Relaxed structures: GeSiCSn

Biaxial strain was applied to GeSiCSn in the (001) plane. Positive strain is tensile. Indices refer to the conventional cell of the ordered crystal (Cm). The atoms and the rest of the lattice relaxed, so that the only stress is the imposed one.

GeSiCSn (Cm), relaxed in PBE (VASP):
{"group": "Cm", "cell": {"a": 13.517, "b": 3.803, "c": 6.515, "beta": 116.27}, "sites": [["C", "2a", 0.065, 0.5, 0.9228], ["C", "2a", 0.3176, 0, 0.9528], ["Ge", "2a", 0.056, 0, 0.3615], ["Ge", "2a", 0.3063, 0.5, 0.4982], ["Si", "2a", 0.2511, 0, 0.6238], ["Si", "2a", 0.4867, 0, 0.1107], ["Sn", "2a", 0.0144, 0, 0.7183], ["Sn", "2a", 0.2528, 0.5, 0.0618]]}

GeSiCSn (Cm), -3% biaxial strain in the (001) plane, relaxed in PBE (VASP):
{"group": "Cm", "cell": {"a": 13.112, "b": 3.688, "c": 6.572, "beta": 114.61}, "sites": [["C", "2a", 0.0655, 0.5, 0.9217], ["C", "2a", 0.3173, 0, 0.953], ["Ge", "2a", 0.0568, 0, 0.3583], ["Ge", "2a", 0.3057, 0.5, 0.4944], ["Si", "2a", 0.251, 0, 0.631], ["Si", "2a", 0.4858, 0, 0.1093], ["Sn", "2a", 0.0152, 0, 0.7163], ["Sn", "2a", 0.2528, 0.5, 0.066]]}

GeSiCSn (Cm), -1.5% biaxial strain in the (001) plane, relaxed in PBE (VASP):
{"group": "Cm", "cell": {"a": 13.314, "b": 3.745, "c": 6.539, "beta": 115.46}, "sites": [["C", "2a", 0.0653, 0.5, 0.9224], ["C", "2a", 0.3174, 0, 0.9528], ["Ge", "2a", 0.0563, 0, 0.3604], ["Ge", "2a", 0.3061, 0.5, 0.496], ["Si", "2a", 0.2511, 0, 0.627], ["Si", "2a", 0.4863, 0, 0.1104], ["Sn", "2a", 0.0147, 0, 0.7175], ["Sn", "2a", 0.2528, 0.5, 0.0635]]}

GeSiCSn (Cm), +1.5% biaxial strain in the (001) plane, relaxed in PBE (VASP):
{"group": "Cm", "cell": {"a": 13.72, "b": 3.86, "c": 6.494, "beta": 117.05}, "sites": [["C", "2a", 0.0646, 0.5, 0.9228], ["C", "2a", 0.3179, 0, 0.953], ["Ge", "2a", 0.0559, 0, 0.3621], ["Ge", "2a", 0.3065, 0.5, 0.5007], ["Si", "2a", 0.2511, 0, 0.6213], ["Si", "2a", 0.4871, 0, 0.1108], ["Sn", "2a", 0.0141, 0, 0.7187], ["Sn", "2a", 0.2528, 0.5, 0.0605]]}

GeSiCSn (Cm), +3% biaxial strain in the (001) plane, relaxed in PBE (VASP):
{"group": "Cm", "cell": {"a": 13.903, "b": 3.917, "c": 6.476, "beta": 117.66}, "sites": [["C", "2a", 0.1816, 0.5, 0.3166], ["C", "2a", 0.436, 0, 0.7947], ["Ge", "2a", 0.1933, 0, 0.89], ["Ge", "2a", 0.4441, 0.5, 0.2508], ["Si", "2a", 0.0126, 0.5, 0.136], ["Si", "2a", 0.249, 0.5, 0.117], ["Sn", "2a", 0.2472, 0, 0.5536], ["Sn", "2a", 0.4861, 0.5, 0.6915]]}

GeSiCSn (Cm), +3% biaxial strain in the (001) plane, other dimensions held, relaxed in PBE (VASP):
{"group": "Cm", "cell": {"a": 13.923, "b": 3.917, "c": 6.554, "beta": 116.95}, "sites": [["C", "2a", 0.0636, 0.5, 0.9219], ["C", "2a", 0.318, 0, 0.9522], ["Ge", "2a", 0.0566, 0, 0.3628], ["Ge", "2a", 0.3069, 0.5, 0.5023], ["Si", "2a", 0.2517, 0, 0.6217], ["Si", "2a", 0.4874, 0, 0.1108], ["Sn", "2a", 0.0136, 0, 0.7184], ["Sn", "2a", 0.252, 0.5, 0.0599]]}
